Relaxed structures: TaNbN

In TaNbN, one N atom in 9 (site 1 of 2) was replaced by C, O or S. All runs used one cell of 27 atoms, in which the atoms and the lattice relaxed.

S substituting for N (site 1 of 2) in TaNbN (P31m), 1 in 9, relaxed in r2SCAN (VASP):
{"group": "R3", "cell": {"a": 9.287, "c": 14.983}, "sites": [["N", "3a", 0, 0, 0.1663], ["N", "3a", 0, 0, 0.4984], ["N", "9b", 0.0001, 0.3311, 0.3339], ["N", "9b", 0.0034, 0.6698, 0.1655], ["Nb", "9b", 0.2081, 0.7792, 0.5885], ["Nb", "9b", 0.2185, 0.4437, 0.249], ["Nb", "9b", 0.221, 0.1106, 0.2518], ["S", "3a", 0, 0, 0.8346], ["Ta", "9b", 0.0969, 0.5548, 0.4119], ["Ta", "9b", 0.1084, 0.223, 0.0846], ["Ta", "9b", 0.1103, 0.2208, 0.415]]}

S substituting for N (site 1 of 2) in TaNbN (P31m), 1 in 9, relaxed in PBEsol (Quantum ESPRESSO):
{"group": "R3", "cell": {"a": 9.224, "c": 14.883}, "sites": [["N", "3a", 0, 0, 0.1654], ["N", "3a", 0, 0, 0.8332], ["N", "9b", 0.0002, 0.3307, 0.0004], ["N", "9b", 0.0035, 0.67, 0.8325], ["Nb", "9b", 0.2089, 0.7803, 0.2548], ["Nb", "9b", 0.2189, 0.4438, 0.9157], ["Nb", "9b", 0.2213, 0.1107, 0.9179], ["S", "3a", 0, 0, 0.5015], ["Ta", "9b", 0.0968, 0.5539, 0.0789], ["Ta", "9b", 0.1086, 0.2228, 0.7511], ["Ta", "9b", 0.1104, 0.8894, 0.082]]}
